Relaxed structures: LaYAl2O6

In LaYAl2O6, every Y atom was replaced by Fe, Lu or Bi. Each began in the structure of LaYAl2O6, and the atoms and the lattice relaxed within its symmetry.

LaFeAl2O6 (P4/mmm), spin-polarized, not the ground state, unstable to distortion according to a learned potential, relaxed in r2SCAN (VASP):
{"group": "P4/mmm", "cell": {"a": 3.706, "c": 7.361}, "sites": [["Al", "2g", 0, 0, 0.2404], ["Fe", "1c", 0.5, 0.5, 0], ["La", "1d", 0.5, 0.5, 0.5], ["O", "1a", 0, 0, 0], ["O", "1b", 0, 0, 0.5], ["O", "4i", 0, 0.5, 0.2395]]}

LaFeAl2O6 (P4/mmm), spin-polarized, not the ground state, unstable to distortion according to a learned potential, relaxed in PBEsol (VASP):
{"group": "P4/mmm", "cell": {"a": 3.704, "c": 7.354}, "sites": [["Al", "2g", 0, 0, 0.2412], ["Fe", "1c", 0.5, 0.5, 0], ["La", "1d", 0.5, 0.5, 0.5], ["O", "1a", 0, 0, 0], ["O", "1b", 0, 0, 0.5], ["O", "4i", 0, 0.5, 0.2414]]}

LaLuAl2O6 (P4/mmm), unstable to distortion according to a learned potential, relaxed in r2SCAN (VASP):
{"group": "P4/mmm", "cell": {"a": 3.722, "c": 7.441}, "sites": [["Al", "2g", 0, 0, 0.2435], ["La", "1d", 0.5, 0.5, 0.5], ["Lu", "1c", 0.5, 0.5, 0], ["O", "1a", 0, 0, 0], ["O", "1b", 0, 0, 0.5], ["O", "4i", 0, 0.5, 0.241]]}

LaLuAl2O6 (P4/mmm), unstable to distortion according to a learned potential, relaxed in PBEsol (VASP):
{"group": "P4/mmm", "cell": {"a": 3.716, "c": 7.424}, "sites": [["Al", "2g", 0, 0, 0.2444], ["La", "1d", 0.5, 0.5, 0.5], ["Lu", "1c", 0.5, 0.5, 0], ["O", "1a", 0, 0, 0], ["O", "1b", 0, 0, 0.5], ["O", "4i", 0, 0.5, 0.2416]]}

LaBiAl2O6 (P4/mmm), unstable to distortion according to a learned potential, relaxed in r2SCAN (VASP):
{"group": "P4/mmm", "cell": {"a": 3.772, "c": 7.535}, "sites": [["Al", "2g", 0, 0, 0.248], ["Bi", "1c", 0.5, 0.5, 0], ["La", "1d", 0.5, 0.5, 0.5], ["O", "1a", 0, 0, 0], ["O", "1b", 0, 0, 0.5], ["O", "4i", 0, 0.5, 0.2495]]}

LaBiAl2O6 (P4/mmm), held on the lattice of LaYAl2O6, relaxed in r2SCAN (VASP):
{"group": "P4/mmm", "cell": {"a": 3.734, "c": 7.466}, "sites": [["Al", "2g", 0, 0, 0.2481], ["Bi", "1c", 0.5, 0.5, 0], ["La", "1d", 0.5, 0.5, 0.5], ["O", "1a", 0, 0, 0], ["O", "1b", 0, 0, 0.5], ["O", "4i", 0, 0.5, 0.2494]]}

LaBiAl2O6 (P4/mmm), held on the lattice of LaYAl2O6, relaxed in PBEsol (VASP):
{"group": "P4/mmm", "cell": {"a": 3.725, "c": 7.447}, "sites": [["Al", "2g", 0, 0, 0.2487], ["Bi", "1c", 0.5, 0.5, 0], ["La", "1d", 0.5, 0.5, 0.5], ["O", "1a", 0, 0, 0], ["O", "1b", 0, 0, 0.5], ["O", "4i", 0, 0.5, 0.2503]]}
